Relaxed structures: Mn2InB2

Films of Mn2InB2 with (100) faces were cut to different thicknesses. Each has the bulk's composition, and bare surfaces. Indices refer to the conventional cell of the ordered crystal (Cmmm). The in-plane lattice was held at the bulk's, and all atoms relaxed.

The (100) surface of Mn2InB2 (Cmmm), 4.3 Å film, relaxed in PBEsol (Quantum ESPRESSO) (doubtful):
15
Lattice="12.4058 0 0 0 2.8641 0 0 0 15.8629" pbc="T T F"
In 6.203 0 6.396
B 3.531 0 6.472
B 8.874 0 6.472
Mn 2.113 1.432 6.648
Mn 10.293 1.432 6.648
In 0 0 7.931
B 2.667 0 7.931
B 9.738 0 7.931
Mn 4.26 1.432 7.931
Mn 8.146 1.432 7.931
Mn 2.113 1.432 9.215
Mn 10.293 1.432 9.215
B 3.531 0 9.391
B 8.874 0 9.391
In 6.203 0 9.467

The (100) surface of Mn2InB2 (Cmmm), 7.2 Å film, relaxed in PBEsol (Quantum ESPRESSO) (doubtful):
25
Lattice="12.4058 0 0 0 2.8641 0 0 0 18.7259" pbc="T T F"
In 6.203 0 6.308
B 3.516 0 6.506
B 8.889 0 6.506
Mn 2.118 1.432 6.652
Mn 10.287 1.432 6.652
In 0 0 7.652
Mn 4.238 1.432 7.937
Mn 8.168 1.432 7.937
B 2.617 0 7.977
B 9.789 0 7.977
B 3.646 0 9.363
In 6.203 0 9.363
B 8.76 0 9.363
Mn 2.05 1.432 9.363
Mn 10.356 1.432 9.363
B 2.617 0 10.749
B 9.789 0 10.749
Mn 4.238 1.432 10.789
Mn 8.168 1.432 10.789
In 0 0 11.074
Mn 2.118 1.432 12.074
Mn 10.287 1.432 12.074
B 3.516 0 12.219
B 8.889 0 12.219
In 6.203 0 12.418

The (100) surface of Mn2InB2 (Cmmm), 8.6 Å film, relaxed in PBEsol (Quantum ESPRESSO) (doubtful):
30
Lattice="12.4058 0 0 0 2.8641 0 0 0 20.1573" pbc="T T F"
In 0 0 6.178
B 3.579 0 6.56
B 8.827 0 6.56
Mn 2.199 1.432 6.592
Mn 10.206 1.432 6.592
In 6.203 0 6.855
B 2.584 0 7.972
B 9.822 0 7.972
Mn 4.257 1.432 7.987
Mn 8.149 1.432 7.987
B 3.637 0 9.374
B 8.769 0 9.374
Mn 2.078 1.432 9.355
Mn 10.328 1.432 9.355
In 6.203 0 10.011
In 0 0 10.146
B 2.566 0 10.783
B 9.839 0 10.783
Mn 4.125 1.432 10.803
Mn 8.28 1.432 10.803
B 3.619 0 12.186
B 8.787 0 12.186
Mn 1.946 1.432 12.17
Mn 10.46 1.432 12.17
In 0 0 13.303
B 2.624 0 13.597
B 9.782 0 13.597
Mn 4.003 1.432 13.565
Mn 8.402 1.432 13.565
In 6.203 0 13.979
